Crystal record: Ti2NbC (C2/m)

The starting structure is a calculated one from the Alexandria database (agm005103692).

Method
The geometry is from r2SCAN (our DFT code, 500 eV cutoff) under symmetry constraints. Values from the hybrid HSE06 (our DFT code) follow a separate relaxation.

Computing times, on virtual CPUs of a shared AMD EPYC server
Method | k-points | One run
r2SCAN (our DFT code) | 14×14×5 | 63 s on 1 CPU
r2SCAN (VASP) | 14×14×5 | not given
revTPSS (VASP) | 14×14×5 | not given
MS-B86bl (VASP) | 14×14×5 | not given
HSE06 (our DFT code) | 11×11×4 | 66 s on 2 CPUs
HISS (our DFT code) | 11×11×4 | 76 s on 2 CPUs
RPA@r2SCAN (VASP) | n/a | not given
One run is the wall time to compute the 4-atom cell from scratch, at fixed geometry with those k-points, plus any analysis of its bands, orbitals and charges, which differs between methods. The RPA's time for a cell covers about twenty starts of its program, on the primitive cell and several k-meshes, which count as one run.

The formation energy's elemental references include diamond-cubic C. The plasma energy is the unscreened one, from the bands' slopes on the Fermi surface, which was sampled on a fine grid of its own, and not on the k-mesh. It is not the plasmon's energy, which is shifted by transitions between bands. Among metals that have been measured, Drude fits to optical data mostly come within 10% of such values for simple and noble metals. They are up to about 40% lower for transition metals and their compounds, and lower still for strongly correlated ones. The mean over directions is a root mean square. The product ρλ of resistivity and mean free path follows from the Fermi surface alone, which was sampled on a fine grid of its own, and not on the k-mesh. It assumes one mean free path λ for all electrons, and gives neither ρ nor λ by itself. The smaller it is, the less resistivity a thin film's or wire's surfaces add. As a guide to real films it is rough: among metals that have been measured, fits to resistivity against thickness match it for some, and are larger for most, at times tenfold. The mean over directions is a harmonic one. HSE06 tends to make a metal's bands too wide and its moments too large, so a GGA is often nearer to measurement.

Structure
The crystal is monoclinic, C2/m (No. 12), with a = 5.128 Å, b = 3.058 Å, c = 7.512 Å, β = 103.9°. Its sites are C 2c (0, 0, 1/2); Ti 4i (0.609, 0, 0.337); Nb 2a (0, 0, 0).

Properties
Method | Formation energy (eV/atom) | Volume per atom (Å³) | Drude plasma energy (mean over directions), in eV | Resistivity times mean free path, ρλ (mean over directions), in 10⁻¹⁶ Ω m²
r2SCAN | −0.523 | 14.29 | 4.21 | 10.5
HSE06 | −0.514 | 14.13 | n/a | n/a

It has no band gap in r2SCAN, and the states at the Fermi level are mainly Ti d and Nb d. It has none in HSE06 or HISS either.

Stability
At 0 K, r2SCAN finds no imaginary vibration at the zone centre, though HSE06 finds almost no stiffness against one strain. The RPA's numerical error is about 5 meV per atom in a crystal with a clear gap and 15 in one without, or at times three times that, so it doesn't resolve smaller differences. In RPA@r2SCAN (VASP), at the r2SCAN geometry, this crystal's formation energy from the elements is −0.435 eV/atom.